Computed properties of Ca3Ga4Si2 (C2/m)

The starting structure is a calculated one from the Alexandria database (agm005599591).

r2SCAN: meta-GGA DFT (VASP), gave the structure
PBEsol: plane-wave DFT (VASP), relaxed for itself
PET-MAD-S 1.6: machine-learned potential, relaxed for itself

Computing times, on virtual CPUs of a shared Intel Xeon server
Method | k-points | One run
r2SCAN (VASP) | 9×9×4 | not given
r2SCAN (GPAW) | 9×9×4 | 9.8 min on 8 CPUs
PBEsol (VASP) | 9×9×4 | not given
PET-MAD-S 1.6 | n/a | under 1 s on 1 CPU
One run is the wall time to compute the 9-atom cell from scratch, at fixed geometry with those k-points, plus any analysis of its bands, orbitals and charges, which differs between methods.

The density of states is a broadened average over interpolated bands, and can be 20% or more from the value at the Fermi level itself. The k-mesh alone can make changes of about 3% in the density of states, so its trend here is hardly resolved.

The crystal is monoclinic (C2/m). Its primitive cell in POSCAR format:
Ca3Ga4Si2
1.0
5.6987 -2.0749 0.1033
5.6987 2.0749 0.1033
-1.2562 0 8.3303
Si Ca Ga
2 3 4
Direct
0.3848 0.3848 0.7206
0.6152 0.6152 0.2794
0 0 0
0.3317 0.3317 0.335
0.6683 0.6683 0.665
0.048 0.048 0.3806
0.952 0.952 0.6194
0.2675 0.2675 0.9363
0.7325 0.7325 0.0637

Formation energy (eV/atom): r2SCAN gives −0.566, PBEsol gives −0.514, PET-MAD-S 1.6 gives −0.574
Volume per atom (Å³): r2SCAN gives 21.95, PBEsol gives 21.35, PET-MAD-S 1.6 gives 21.81
Bulk modulus (GPa): PET-MAD-S 1.6 gives 59
Density of states at E_F (states/eV per atom): r2SCAN gives 0.27, PBEsol gives 0.30

It has no band gap in r2SCAN, and the states at the Fermi level are mainly Ca d and Ga p.

At 0 K, PET-MAD-S 1.6 finds no imaginary vibration in a supercell of 72 atoms.